Relaxed structures: Li2SbNbO6

In Li2SbNbO6, every Nb atom was replaced by P or V. Each began in the structure of Li2SbNbO6, and the atoms and the lattice relaxed within its symmetry.

Li2SbVO6 (R-3), held on the lattice of Li2SbNbO6, relaxed in PBEsol (Quantum ESPRESSO):
{"group": "R-3", "cell": {"a": 5.151, "c": 13.752}, "sites": [["Li", "6c", 0, 0, 0.2831], ["O", "18f", 0.0047, 0.6128, 0.7441], ["Sb", "3b", 0, 0, 0.5], ["V", "3a", 0, 0, 0]]}
